Relaxed structures: InSe

Shear strain was applied to InSe between [010] and [100]. The strain is the decrease of the right angle between them, in hundredths of a radian. Only the atoms relaxed in the strained cells.

InSe (C2/m), relaxed in HSE06+D3(BJ) (VASP):
{"group": "C2/m", "cell": {"a": 11.727, "b": 4.073, "c": 4.459, "beta": 110.87}, "sites": [["In", "4i", 0.1141, 0, 0.4759], ["Se", "4i", 0.1545, 0.5, 0.1361]]}

InSe (C2/m), relaxed in optB88-vdW (SIESTA):
{"group": "C2/m", "cell": {"a": 12.054, "b": 4.216, "c": 4.685, "beta": 110.37}, "sites": [["In", "4i", 0.114, 0, 0.4731], ["Se", "4i", 0.155, 0.5, 0.1425]]}

InSe (C2/m), +1.12% shear strain between [010] and [100], relaxed in r2SCAN+D3(BJ) (VASP) (doubtful: two programs disagree under rev-vdW-DF2):
{"group": "P-1", "cell": {"a": 4.104, "b": 4.759, "c": 6.19, "alpha": 109.09, "beta": 108.72, "gamma": 90.22}, "sites": [["In", "2i", 0.1157, 0.4617, 0.2255], ["Se", "2i", 0.3414, 0.848, 0.6837]]}

InSe (C2/m), +1.12% shear strain between [010] and [100], relaxed in rev-vdW-DF2 (Quantum ESPRESSO) (doubtful: two programs disagree under rev-vdW-DF2):
{"group": "P-1", "cell": {"a": 4.151, "b": 4.657, "c": 6.261, "alpha": 109.28, "beta": 108.72, "gamma": 90.22}, "sites": [["In", "2i", 0.1171, 0.4688, 0.2278], ["Se", "2i", 0.3438, 0.8585, 0.6887]]}

InSe (C2/m), +1.12% shear strain between [010] and [100], relaxed in HSE06+D3(BJ) (VASP):
{"group": "P-1", "cell": {"a": 4.073, "b": 4.46, "c": 6.185, "alpha": 109.66, "beta": 108.58, "gamma": 90.23}, "sites": [["In", "2i", 0.1179, 0.4757, 0.2282], ["Se", "2i", 0.3446, 0.8638, 0.6911]]}

InSe (C2/m), +1.12% shear strain between [010] and [100], relaxed in optB88-vdW (SIESTA):
{"group": "P-1", "cell": {"a": 4.215, "b": 4.687, "c": 6.362, "alpha": 109.16, "beta": 108.7, "gamma": 90.22}, "sites": [["In", "2i", 0.1174, 0.4729, 0.228], ["Se", "2i", 0.344, 0.8574, 0.6899]]}

InSe (C2/m), +2.25% shear strain between [010] and [100], relaxed in r2SCAN+D3(BJ) (VASP) (doubtful: two programs disagree under rev-vdW-DF2):
{"group": "P-1", "cell": {"a": 4.104, "b": 4.759, "c": 6.168, "alpha": 109.08, "beta": 108.14, "gamma": 90.44}, "sites": [["In", "2i", 0.1188, 0.4617, 0.2254], ["Se", "2i", 0.341, 0.848, 0.6837]]}

InSe (C2/m), +2.25% shear strain between [010] and [100], relaxed in rev-vdW-DF2 (Quantum ESPRESSO) (doubtful: two programs disagree under rev-vdW-DF2):
{"group": "P-1", "cell": {"a": 4.152, "b": 4.657, "c": 6.239, "alpha": 109.27, "beta": 108.14, "gamma": 90.45}, "sites": [["In", "2i", 0.1202, 0.4689, 0.2277], ["Se", "2i", 0.3432, 0.8585, 0.6888]]}

InSe (C2/m), +2.25% shear strain between [010] and [100], relaxed in HSE06+D3(BJ) (VASP):
{"group": "P-1", "cell": {"a": 4.073, "b": 4.46, "c": 6.164, "alpha": 109.66, "beta": 108.0, "gamma": 90.46}, "sites": [["In", "2i", 0.1216, 0.4758, 0.2281], ["Se", "2i", 0.3437, 0.8638, 0.6911]]}

InSe (C2/m), +2.25% shear strain between [010] and [100], relaxed in optB88-vdW (SIESTA):
{"group": "P-1", "cell": {"a": 4.215, "b": 4.687, "c": 6.34, "alpha": 109.15, "beta": 108.12, "gamma": 90.45}, "sites": [["In", "2i", 0.1208, 0.4731, 0.2279], ["Se", "2i", 0.3433, 0.8574, 0.6899]]}

InSe (C2/m), +3.38% shear strain between [010] and [100], relaxed in r2SCAN+D3(BJ) (VASP) (doubtful: two programs disagree under rev-vdW-DF2):
{"group": "P-1", "cell": {"a": 4.105, "b": 4.759, "c": 6.147, "alpha": 109.08, "beta": 107.56, "gamma": 90.66}, "sites": [["In", "2i", 0.1217, 0.4617, 0.2253], ["Se", "2i", 0.3405, 0.8479, 0.6837]]}

InSe (C2/m), +3.38% shear strain between [010] and [100], relaxed in rev-vdW-DF2 (Quantum ESPRESSO) (doubtful: two programs disagree under rev-vdW-DF2):
{"group": "P-1", "cell": {"a": 4.152, "b": 4.657, "c": 6.217, "alpha": 109.26, "beta": 107.56, "gamma": 90.67}, "sites": [["In", "2i", 0.1233, 0.4689, 0.2276], ["Se", "2i", 0.3425, 0.8584, 0.6888]]}

InSe (C2/m), +3.38% shear strain between [010] and [100], relaxed in HSE06+D3(BJ) (VASP):
{"group": "P-1", "cell": {"a": 4.074, "b": 4.46, "c": 6.142, "alpha": 109.65, "beta": 107.42, "gamma": 90.69}, "sites": [["In", "2i", 0.1253, 0.4759, 0.2279], ["Se", "2i", 0.3429, 0.8637, 0.6912]]}

InSe (C2/m), +3.38% shear strain between [010] and [100], relaxed in optB88-vdW (SIESTA):
{"group": "P-1", "cell": {"a": 4.216, "b": 4.687, "c": 6.318, "alpha": 109.15, "beta": 107.54, "gamma": 90.68}, "sites": [["In", "2i", 0.1242, 0.473, 0.2277], ["Se", "2i", 0.3425, 0.8573, 0.69]]}
